Relaxed structures: CaRuO3

Films of CaRuO3 with (100) faces were cut to different thicknesses. Each has the bulk's composition, and bare surfaces. The in-plane lattice was held at the bulk's, and all atoms relaxed.

The (100) surface of CaRuO3 (Pnma), 5.5 Å film, spin-polarized, relaxed in r2SCAN:
20
Lattice="7.662 0 0 0 5.342 0 0 0 17.9946" pbc="T T F"
O 3.932 1.554 6.577
O 7.561 1.554 6.577
Ca 1.916 2.57 7.205
O 5.747 4.953 7.429
Ru 3.884 0.145 7.729
Ru 7.609 0.145 7.729
Ca 5.747 2.668 7.696
O 1.916 0.54 8.076
O 0.288 3.62 8.491
O 3.543 3.62 8.491
O 4.119 0.949 9.503
O 7.374 0.949 9.503
O 5.747 3.211 9.918
Ru 0.053 2.816 10.265
Ru 3.778 2.816 10.265
Ca 1.916 5.339 10.299
O 1.916 2.282 10.565
Ca 5.747 5.241 10.79
O 0.101 4.225 11.417
O 3.73 4.225 11.417

The (100) surface of CaRuO3 (Pnma), 5.5 Å film, spin-polarized, relaxed in PBEsol (doubtful):
20
Lattice="7.5925 0 0 0 5.2776 0 0 0 17.9946" pbc="T T F"
O 3.86 1.565 6.532
O 7.528 1.565 6.532
Ca 1.898 2.554 7.193
Ca 5.694 2.63 7.484
O 5.694 5.21 7.653
O 1.898 0.25 7.807
Ru 3.818 0.156 7.754
Ru 7.571 0.156 7.754
O 0.132 3.512 8.392
O 3.664 3.512 8.392
O 3.929 0.873 9.602
O 7.46 0.873 9.602
Ru 0.022 2.795 10.241
Ru 3.774 2.795 10.241
O 5.694 2.889 10.188
O 1.898 2.571 10.341
Ca 1.898 5.269 10.511
Ca 5.694 5.193 10.802
O 0.064 4.204 11.463
O 3.732 4.204 11.463

The (100) surface of CaRuO3 (Pnma), 8.3 Å film, spin-polarized, relaxed in r2SCAN:
30
Lattice="7.662 0 0 0 5.342 0 0 0 20.7621" pbc="T T F"
O 4.012 1.699 6.648
O 7.481 1.699 6.648
Ca 1.916 2.636 7.376
O 5.747 4.963 7.407
O 1.916 0.36 7.633
Ru 3.91 0.177 7.653
Ru 7.583 0.177 7.653
Ca 5.747 2.729 7.901
O 0.284 3.742 8.634
O 3.547 3.742 8.634
O 4.213 1.003 9.377
O 7.28 1.003 9.377
Ca 1.916 5.219 9.939
O 5.747 3.18 10.322
O 1.916 2.162 10.44
Ru 0 2.671 10.381
Ru 3.831 2.671 10.381
Ca 5.747 0.123 10.823
O 0.382 4.339 11.385
O 3.449 4.339 11.385
O 4.115 1.6 12.128
O 7.378 1.6 12.128
Ca 1.916 2.613 12.861
O 5.747 4.982 13.129
Ru 0.079 5.164 13.109
Ru 3.752 5.164 13.109
O 1.916 0.379 13.355
Ca 5.747 2.706 13.386
O 0.181 3.643 14.114
O 3.65 3.643 14.114

The (100) surface of CaRuO3 (Pnma), 11.1 Å film, spin-polarized, relaxed in r2SCAN:
40
Lattice="7.662 0 0 0 5.342 0 0 0 23.5295" pbc="T T F"
O 3.987 1.671 6.641
O 7.506 1.671 6.641
Ca 1.916 2.602 7.412
O 5.747 4.952 7.378
Ru 3.901 0.151 7.656
Ru 7.592 0.151 7.656
O 1.916 0.333 7.691
Ca 5.747 2.705 7.839
O 0.28 3.727 8.629
O 3.551 3.727 8.629
O 4.24 0.979 9.367
O 7.253 0.979 9.367
Ca 1.916 5.176 10.031
O 5.747 3.168 10.2
Ru 3.85 2.655 10.343
Ru 7.643 2.655 10.343
O 1.916 2.152 10.358
Ca 5.747 0.037 10.841
O 0.341 4.293 11.457
O 3.491 4.293 11.457
O 4.172 1.622 12.073
O 7.322 1.622 12.073
Ca 1.916 2.708 12.689
O 5.747 4.823 13.172
Ru 0.019 5.326 13.187
Ru 3.812 5.326 13.187
O 1.916 0.497 13.33
Ca 5.747 2.505 13.499
O 0.409 3.65 14.162
O 3.422 3.65 14.162
O 4.111 1.056 14.9
O 7.382 1.056 14.9
Ca 1.916 0.034 15.691
O 5.747 3.004 15.838
Ru 0.07 2.822 15.874
Ru 3.761 2.822 15.874
Ca 5.747 5.273 16.117
O 1.916 2.281 16.152
O 0.156 4.342 16.889
O 3.675 4.342 16.889
